PtRu6CuAl8 (Pmmm)

This crystal was derived from PtNi6CuAl8 (Pmmm; itself made from PtNi3Al4 by substitution) by replacing Ni by Ru.

How was it computed?
LDA: plane-wave DFT (VASP), gave the structure
SevenNet-l3i5: machine-learned potential, relaxed for itself

Computing times, on virtual CPUs of a shared server
Method | k-points | One run
LDA (VASP) | 11×5×3 | 3.2 min on 4 CPUs
SevenNet-l3i5 | n/a | under 1 s on 1 CPU
One run is the wall time to compute the 16-atom cell from scratch, at fixed geometry with those k-points, plus any analysis of its bands, orbitals and charges, which differs between methods.

The density of states is a broadened average over interpolated bands, and can be 20% or more from the value at the Fermi level itself.

Where are the atoms?
data_PtRu6CuAl8
_symmetry_space_group_name_H-M 'Pmmm'
_symmetry_Int_Tables_number 47
_cell_length_a 3.001
_cell_length_b 5.965
_cell_length_c 11.664
_cell_angle_alpha 90
_cell_angle_beta 90
_cell_angle_gamma 90
loop_
_atom_site_label
_atom_site_fract_x
_atom_site_fract_y
_atom_site_fract_z
Al1 0 0.2484 0.1329
Al2 0 0.2518 0.3754
Ru1 0.5 0.5 0.2439
Ru2 0.5 0.5 0.5
Ru3 0.5 0 0.2496
Ru4 0.5 0 0.5
Cu1 0.5 0.5 0
Pt1 0.5 0 0

What is known of its stability?
At 0 K, SevenNet-l3i5 finds no imaginary vibration in a supercell of 32 atoms.

What does the calculation predict?
Method | Formation energy (eV/atom) | Volume per atom (Å³) | Bulk modulus (GPa) | Density of states within 0.4 eV of E_F (states/eV per atom)
LDA | −0.691 | 13.05 | n/a | 0.50
SevenNet-l3i5 | −0.732 | 13.73 | 177 | n/a

It has no band gap in LDA, and the states at the Fermi level are mainly Ru d.